Relaxed structures: VMn

In VMn, every Mn atom was replaced by Sc, Nb or Ru. Each began in the structure of VMn, and the atoms and the lattice relaxed within its symmetry.

VSc (Pm-3m), spin-polarized, not the ground state, relaxed in PBEsol (VASP):
{"group": "Pm-3m", "cell": {"a": 3.345}, "sites": [["Sc", "1a", 0, 0, 0], ["V", "1b", 0.5, 0.5, 0.5]]}

VSc (Pm-3m), spin-polarized, not the ground state, relaxed in PBE (GPAW):
{"group": "Pm-3m", "cell": {"a": 3.394}, "sites": [["Sc", "1a", 0, 0, 0], ["V", "1b", 0.5, 0.5, 0.5]]}

VNb (Pm-3m), unstable to distortion according to a learned potential, relaxed in r2SCAN (VASP):
{"group": "Pm-3m", "cell": {"a": 3.156}, "sites": [["Nb", "1a", 0, 0, 0], ["V", "1b", 0.5, 0.5, 0.5]]}

VNb (Pm-3m), held on the lattice of VMn, relaxed in PBEsol (VASP):
{"group": "Pm-3m", "cell": {"a": 2.837}, "sites": [["Nb", "1a", 0, 0, 0], ["V", "1b", 0.5, 0.5, 0.5]]}

VNb (Pm-3m), held on the lattice of VMn, relaxed in PBE (GPAW):
{"group": "Pm-3m", "cell": {"a": 2.878}, "sites": [["Nb", "1a", 0, 0, 0], ["V", "1b", 0.5, 0.5, 0.5]]}
